Relaxed structures: SnSiGe2

The amount of In in SnSiGe2 was varied, by putting it in place of one Sn atom in cells of 36 and 16 atoms. In each cell the atoms and the lattice relaxed.

In substituting for Sn in SnSiGe2 (P3m1), 11.1% In, relaxed in PBEsol (GPAW):
{"group": "R3m", "cell": {"a": 12.262, "c": 20.528}, "sites": [["Ge", "9b", 0.2168, 0.1084, 0.2502], ["Ge", "9b", 0.2211, 0.1106, 0.0346], ["Ge", "9b", 0.2216, 0.4432, 0.5814], ["Ge", "9b", 0.2217, 0.4433, 0.2487], ["Ge", "9b", 0.2217, 0.4435, 0.0365], ["Ge", "9b", 0.2219, 0.4438, 0.3692], ["In", "3a", 0, 0, 0.1953], ["Si", "3a", 0, 0, 0.0711], ["Si", "3a", 0, 0, 0.406], ["Si", "3a", 0, 0, 0.7385], ["Si", "18c", 0.0012, 0.334, 0.739], ["Sn", "3a", 0, 0, 0.5327], ["Sn", "3a", 0, 0, 0.8655], ["Sn", "18c", 0.0033, 0.3347, 0.8658]]}

In substituting for Sn in SnSiGe2 (P3m1), 25% In, relaxed in PBEsol (GPAW):
16
Lattice="-2.0292 3.5162 6.8895 2.0305 -3.5154 6.8895 8.1336 0.0082 0.0008" pbc="T T T"
Ge 2.035 1.182 3.026
Ge 6.102 1.179 2.981
Si 2.041 -1.165 3.817
Si 6.087 -1.151 3.804
In -0.019 2.333 6.293
Sn 2.068 -1.15 6.43
Sn 6.065 -1.129 6.412
Sn 4.084 2.301 6.412
Ge 8.123 -2.342 7.399
Ge 4.084 -2.407 7.464
Ge 1.987 1.225 7.464
Ge 6.155 1.209 7.513
Ge 2.041 1.172 9.916
Ge 6.096 1.176 9.973
Si 2.022 -1.177 10.641
Si 6.108 -1.184 10.693
